Relaxed structures: Sn

In pure Sn, every Sn atom was replaced by Si, Ge or In. Each began in the structure of Sn, and the atoms and the lattice relaxed within its symmetry.

Sn (I41/amd), relaxed in PBE (GPAW):
{"group": "I4_1/amd", "origin": 2, "cell": {"a": 5.915, "c": 3.22}, "sites": [["Sn", "4a", 0, 0.25, 0.875]]}

In (I41/amd), unstable to distortion according to a learned potential, relaxed in PBE (GPAW) (doubtful):
{"group": "I4_1/amd", "origin": 2, "cell": {"a": 5.995, "c": 3.14}, "sites": [["In", "4a", 0, 0.25, 0.875]]}
